Relaxed structures: Li5SbO5

One point defect at a time was put into Li5SbO5: Li vacancy (site 1 of 3); H interstitial. The perfect cell has 44 atoms. Its lattice was held, and the atoms relaxed.

Li5SbO5 (C2/m), relaxed in PBEsol (VASP):
{"group": "C2/m", "cell": {"a": 9.676, "b": 4.029, "c": 5.805, "beta": 108.89}, "sites": [["Li", "2c", 0, 0, 0.5], ["Li", "4i", 0.1884, 0.5, 0.8597], ["Li", "4i", 0.2112, 0.5, 0.3428], ["O", "2b", 0, 0.5, 0], ["O", "4i", 0.1453, 0, 0.8258], ["O", "4i", 0.1578, 0, 0.3189], ["Sb", "2a", 0, 0, 0]]}

A neutral Li vacancy (site 1 of 3) in Li5SbO5 (C2/m), 44-atom cell, spin-polarized, relaxed in PBEsol (VASP):
43
Lattice="-1.8794 4.0288 5.4924 -1.8794 -4.0288 5.4924 9.6763 0 -0.0003" pbc="T T T"
O 4.892 -0.004 0.198
Li 2.753 -0.01 0.759
O 7.954 -0.06 0.952
O 0.941 -0.076 1.67
Li 6.242 -0.01 1.873
Li -0.764 -0.055 2.711
Li 6.353 -2.008 3.582
Li 6.412 2.002 3.621
O 6.805 -0.073 3.733
O 2.055 2.193 3.731
O 2.111 -2.197 3.758
O -0.186 -0.057 4.527
O 4.682 2.034 4.525
O 4.709 -2.034 4.562
Li 0.222 1.942 4.643
Li 0.31 -1.964 4.654
Li 5.008 -0.005 4.722
O 7.762 2.018 5.226
Sb 2.975 -2.014 5.505
Sb 7.775 0.001 5.463
Sb 2.944 2.008 5.47
O 3.066 -0.002 5.569
O 7.719 -2.013 5.66
Li 0.856 0 6.207
Li 5.685 2.021 6.242
Li 5.748 -2.022 6.278
O 1.231 -1.986 6.439
O 6.05 0.062 6.432
O 1.211 1.982 6.408
O -0.993 0.113 7.216
O 3.863 1.998 7.235
O 3.912 -1.999 7.259
Li 4.339 0.006 7.344
Li -0.47 -2.138 7.404
Li -0.406 2.086 7.461
Li 1.992 -1.986 8.241
Li 6.845 0.069 8.204
Li 2.008 1.985 8.242
Li -0.37 0.004 9.024
O 4.969 0.083 9.204
O -2.038 0.076 9.979
Li 3.158 0.002 10.225
Sb 5.915 0 10.94

A neutral H interstitial in Li5SbO5 (C2/m), 44-atom cell, spin-polarized, relaxed in PBEsol (VASP):
45
Lattice="-1.8794 4.0288 5.4924 -1.8794 -4.0288 5.4924 9.6763 0 -0.0003" pbc="T T T"
O 4.685 -0.036 0.122
Li 2.716 0.057 0.733
O 7.883 0.045 0.939
O 0.939 0.137 1.728
Li 6.145 -0.001 1.807
Li 8.702 0.073 2.671
Li 6.281 2.003 3.494
Li 6.381 -2.037 3.581
Li 1.59 0.068 3.557
O 6.735 0.082 3.624
O 1.993 -2.129 3.652
O 2.034 2.049 3.726
O -0.142 0.029 4.393
O 4.651 -2.109 4.483
O 4.662 2.048 4.532
Li 0.112 -2.035 4.613
Li 4.977 -0.005 4.669
Li 0.17 1.99 4.703
O 7.76 -2.041 5.234
O 2.911 -0.034 5.239
Sb 2.914 -2.05 5.416
Sb 7.719 0.008 5.36
Sb 2.929 1.98 5.478
O -1.876 2.038 5.761
Li 0.98 -0.081 5.954
Li 5.636 -2.02 6.227
Li 5.706 1.995 6.275
O 1.171 -1.97 6.351
O 5.997 -0.067 6.449
O 1.161 1.857 6.434
O 3.79 -1.969 7.178
O 3.837 1.923 7.224
Li -0.578 2.305 7.332
Li -0.437 -2.026 7.38
O -0.904 -0.131 7.362
Li 4.335 -0.034 7.372
H -0.149 0.506 7.393
Li 1.983 -1.968 8.192
Li 6.768 -0.053 8.235
Li 1.985 1.919 8.195
O 4.952 -0.126 9.186
Li -0.344 -0.08 9.267
O -2.055 -0.075 9.997
Li 3.199 -0.037 10.171
Sb 5.875 0 10.953
